Orthorhombic In2Al2PBi3 from first principles

This crystal was modelled from In2Al2PSb3 (Pmm2; itself made from In4PAs3 by substitution) by replacing Sb by Bi.

How was it computed?
PBEsol: plane-wave DFT (VASP), gave the structure
PET-MAD-S 1.6: machine-learned potential, relaxed for itself

Computing times, on virtual CPUs of a shared server
Method | k-points | One run
PBEsol (VASP) | 9×5×6 | 3.5 min on 4 CPUs
PET-MAD-S 1.6 | n/a | under 1 s on 1 CPU
One run is the wall time to compute the 8-atom cell from scratch, at fixed geometry with those k-points, plus any analysis of its bands, orbitals and charges, which differs between methods.

The formation energy's elemental references include orthorhombic P.

Where are the atoms?
The crystal is orthorhombic (Pmm2). Its primitive cell in POSCAR format:
In2Al2PBi3
1.0
4.4697 0 0
0 8.8928 0
0 0 6.3035
Al P In Bi
2 1 2 3
Direct
0 0.2788 0.9832
0 0.7212 0.9832
0 0.5 0.7652
0.5 0 0.4866
0.5 0.5 0.5453
0.5 0.265 0.2322
0 0 0.7721
0.5 0.735 0.2322

What does the calculation predict?
Property | PBEsol | PET-MAD-S 1.6
Formation energy (eV/atom) | 0.009 | −0.110
Volume per atom (Å³) | 31.32 | 31.68
Bulk modulus (GPa) | n/a | 45

It has no band gap in PBEsol.

What is known of its stability?
At 0 K, PET-MAD-S 1.6 finds no imaginary vibration in a supercell of 32 atoms.